Crystal record: Fe3SiO (Cmcm)

This crystal was built from Ti3SiO (Cmcm) by replacing Ti by Fe.

How was it computed?
We optimised the atoms and lattice with plane-wave r2SCAN in our DFT code, keeping the symmetry. For comparison we relaxed it with the hybrid HSE06 (our DFT code) and PBEsol (our DFT code).

Computing times, on virtual CPUs of a shared Intel Xeon server
Method | k-points | One run
r2SCAN (our DFT code) | 11×11×4 | 3 min on 2 CPUs
r2SCAN (VASP) | 11×11×4 | not given
PBEsol (our DFT code) | 11×11×4 | 2.8 min on 1 CPU
r2SCAN (our DFT code, second run) | 11×11×4 | 1.8 min on 2 CPUs
HSE06 (our DFT code) | 10×10×4 | 2 min on 16 CPUs
HISS (our DFT code) | 10×10×4 | 2.2 min on 16 CPUs
PBEsol+DMFT (w2dynamics) | 14×14×4 | not given
One run is the wall time to compute the 10-atom cell from scratch, at fixed geometry with those k-points, plus any analysis of its bands, orbitals and charges, which differs between methods. DMFT's k-points and times are for primitive cells, which can have fewer atoms, and one run covers its bands and all the iterations of its loop.

The cell's proportions changed by 25% as it relaxed. r2SCAN tends to overstate a metal's moments. HSE06 tends to make a metal's bands too wide and its moments too large, so a GGA is often nearer to measurement. The density of states is a broadened average over interpolated bands, and can be 20% or more from the value at the Fermi level itself. Bulk Fe3SiO was computed with parallel spins. At its relaxed geometry under PBEsol, the lower of two antiparallel starts ends about 55 meV per magnetic atom higher, and no other order was tried. That test may not hold for r2SCAN, which finds much larger moments.

Where are the atoms?
The crystal is orthorhombic (Cmcm). Its primitive cell in extended XYZ format, in Å:
10
Lattice="1.3117 -5.6192 0 1.3117 5.6192 0 0 0 7.5631" pbc="T T T"
O 0 0 0
O 0 0 3.782
Si 1.312 2.564 1.891
Si 1.312 -2.564 5.672
Fe 1.312 -5.208 1.891
Fe 1.312 5.208 5.672
Fe 1.312 -1.62 0.408
Fe 1.312 1.62 7.155
Fe 1.312 1.62 4.19
Fe 1.312 -1.62 3.373

What does the calculation predict?
Formation energy (eV/atom): r2SCAN gives −0.397, HSE06 gives −0.455, PBEsol gives −0.446
Spin moment per atom (μB): r2SCAN gives 1.71, HSE06 gives 1.91, PBEsol gives 1.16
Volume per atom (Å³): r2SCAN gives 11.15, HSE06 gives 11.82, PBEsol gives 10.17
Density of states at E_F (states/eV per atom): r2SCAN gives 0.59, HSE06 gives 0.26, PBEsol gives 1.04

It has no band gap in r2SCAN, and the states at the Fermi level are mainly Fe d. It has none in HSE06 or HISS either. The machine-learned potential SevenNet-0 has no result, as its cell changes shape by over a third as it relaxes. Dynamical mean-field theory (PBEsol+DMFT in w2dynamics; U = 7.2 eV and J = 0.82 eV on Fe d; a static U of 8 eV on O p) describes the paramagnet at 600 K. Such results depend on U and J, and some true Mott insulators stay metals. The paramagnet is a bad metal, in which d electrons of Fe scatter too strongly to form quasiparticles, so it has no mass enhancement. It has unscreened d moments of up to 2.1 μB.

What is known of its stability?
At 0 K, PBEsol finds no imaginary vibration at the zone centre.